Relaxed structures: TiPt3Si3Ge

One point defect at a time was put into TiPt3Si3Ge: Si vacancy (next to 5 Pt, 2 Si and 1 Ti); Ge-on-Si antisite (next to 5 Pt, 2 Si and 1 Ti). The perfect cell has 32 atoms. Its lattice was held, and the atoms relaxed.

TiPt3Si3Ge (Pm), relaxed in r2SCAN:
{"group": "Pm", "cell": {"a": 5.543, "b": 3.614, "c": 6.269, "beta": 90.37}, "sites": [["Ge", "1a", 0.1697, 0, 0.5758], ["Pt", "1a", 0.5053, 0, 0.2757], ["Pt", "1b", 0.4978, 0.5, 0.7038], ["Pt", "1b", 0.9944, 0.5, 0.8322], ["Si", "1a", 0.6837, 0, 0.9105], ["Si", "1b", 0.3322, 0.5, 0.0732], ["Si", "1b", 0.8101, 0.5, 0.4324], ["Ti", "1a", 0.0068, 0, 0.1966]]}

TiPt3Si3Ge (Pm), relaxed in PBEsol:
{"group": "Pm", "cell": {"a": 5.542, "b": 3.59, "c": 6.195, "beta": 90.17}, "sites": [["Ge", "1a", 0.1665, 0, 0.5761], ["Pt", "1a", 0.5082, 0, 0.2827], ["Pt", "1b", 0.4963, 0.5, 0.6991], ["Pt", "1b", 0.9924, 0.5, 0.8337], ["Si", "1a", 0.6807, 0, 0.9107], ["Si", "1b", 0.3331, 0.5, 0.0761], ["Si", "1b", 0.8134, 0.5, 0.4296], ["Ti", "1a", 0.0095, 0, 0.192]]}

A neutral Si vacancy (next to 5 Pt, 2 Si and 1 Ti) in TiPt3Si3Ge (Pm), 32-atom cell, relaxed in r2SCAN:
31
Lattice="-5.5241 0 6.2504 5.5628 0 6.2883 -5.5435 7.2275 -0.019" pbc="T T T"
Pt -2.762 1.813 1.845
Pt -2.8 5.447 1.853
Ge -4.522 3.676 2.657
Ge 0.9 0 2.791
Si -1.027 1.8 3.573
Si -6.57 5.428 3.554
Pt -2.787 0 4.351
Pt 2.78 0 4.544
Pt -2.707 3.608 4.564
Ti -5.473 3.535 5.008
Ti 0.071 3.693 5.027
Ti -0.226 0 5.3
Si -3.547 1.707 5.826
Si 1.848 1.802 5.818
Si -3.695 5.425 5.799
Si -9.091 5.521 5.807
Si 3.828 0 6.82
Si -7.296 3.638 6.829
Si -1.752 3.589 6.848
Pt -5.52 1.768 7.296
Pt -0.006 1.924 7.313
Pt -5.55 5.303 7.294
Pt 0.023 5.46 7.315
Pt -2.781 1.78 8.123
Pt -2.742 5.414 8.114
Ge 0.833 0 8.783
Ge -4.503 3.551 8.927
Si -6.558 5.437 9.732
Si -1.014 1.79 9.751
Pt -2.688 3.62 10.833
Ti 0.094 0 11.233

A neutral Si vacancy (next to 5 Pt, 2 Si and 1 Ti) in TiPt3Si3Ge (Pm), 32-atom cell, relaxed in PBEsol:
31
Lattice="-5.5336 0 6.1859 5.5502 0 6.204 -5.5419 7.1792 -0.0091" pbc="T T T"
Pt -2.804 5.464 1.841
Pt -2.773 1.803 1.85
Ge -4.525 3.673 2.63
Ge 0.879 0 2.762
Si -6.564 5.383 3.546
Si -1.022 1.796 3.555
Pt -2.779 0 4.26
Pt 2.791 0 4.456
Pt -2.7 3.589 4.48
Ti -5.463 3.502 4.984
Ti 0.079 3.677 4.993
Ti -0.221 0 5.27
Si -3.552 1.693 5.74
Si 1.825 1.784 5.729
Si -3.717 5.395 5.72
Si -9.094 5.486 5.731
Si 3.805 0 6.729
Si -7.33 3.611 6.765
Si -1.788 3.568 6.774
Pt -5.539 1.756 7.207
Pt -0.039 1.93 7.229
Pt -5.581 5.249 7.22
Pt 0.003 5.424 7.216
Pt -2.796 1.716 8.036
Pt -2.765 5.377 8.045
Ge 0.815 0 8.67
Ge -4.516 3.506 8.825
Si -6.566 5.405 9.648
Si -1.024 1.775 9.657
Pt -2.692 3.59 10.675
Ti 0.098 0 11.123

A neutral Ge-on-Si antisite (next to 5 Pt, 2 Si and 1 Ti) in TiPt3Si3Ge (Pm), 32-atom cell, relaxed in r2SCAN:
32
Lattice="-5.5241 0 6.2504 5.5628 0 6.2883 -5.5435 7.2275 -0.019" pbc="T T T"
Pt -2.762 1.779 1.856
Pt -2.803 5.36 1.87
Ge 0.949 0 2.672
Ge -4.593 3.645 2.662
Si -6.576 5.437 3.546
Si -1.033 1.79 3.564
Si -1.056 5.412 3.551
Pt -2.779 0 4.449
Pt -2.722 3.61 4.536
Pt 2.818 0 4.552
Ti -5.495 3.614 5.022
Ti 0.048 3.614 5.041
Ti 0.069 0 5.052
Si -3.684 1.799 5.784
Si 1.864 1.814 5.824
Si -9.228 5.429 5.765
Si -3.68 5.413 5.805
Ge -1.711 0 6.831
Si 3.822 0 6.83
Si -7.287 3.592 6.812
Si -1.743 3.636 6.831
Pt -5.549 1.787 7.286
Pt 0.022 1.9 7.347
Pt -5.521 5.328 7.328
Pt -0.005 5.441 7.305
Pt -2.783 1.868 8.139
Pt -2.743 5.449 8.125
Ge 0.942 0 8.886
Ge -4.574 3.582 8.932
Si -1.037 1.815 9.82
Pt -2.703 3.618 10.806
Ti 0.066 0 11.274

A neutral Ge-on-Si antisite (next to 5 Pt, 2 Si and 1 Ti) in TiPt3Si3Ge (Pm), 32-atom cell, relaxed in PBEsol:
32
Lattice="-5.5336 0 6.1859 5.5502 0 6.204 -5.5419 7.1792 -0.0091" pbc="T T T"
Pt -2.775 1.775 1.865
Pt -2.813 5.329 1.882
Ge 0.929 0 2.64
Ge -4.615 3.623 2.639
Si -1.025 1.775 3.544
Si -6.567 5.404 3.535
Si -1.037 5.375 3.523
Pt -2.776 0 4.363
Pt 2.833 0 4.447
Pt -2.713 3.585 4.445
Ti 0.075 0 5.023
Ti -5.487 3.593 5
Ti 0.054 3.587 5.009
Si -3.69 1.791 5.707
Si 1.859 1.799 5.729
Si -9.232 5.389 5.698
Si -3.683 5.38 5.72
Ge -1.739 0 6.749
Si 3.786 0 6.743
Si -7.313 3.571 6.742
Si -1.771 3.609 6.751
Pt -5.573 1.773 7.203
Pt -0.001 1.886 7.249
Pt -5.543 5.293 7.24
Pt -0.031 5.406 7.212
Pt -2.804 1.85 8.077
Pt -2.766 5.404 8.06
Ge 0.908 0 8.773
Ge -4.607 3.557 8.834
Si -1.029 1.804 9.718
Pt -2.704 3.594 10.64
Ti 0.064 0 11.17
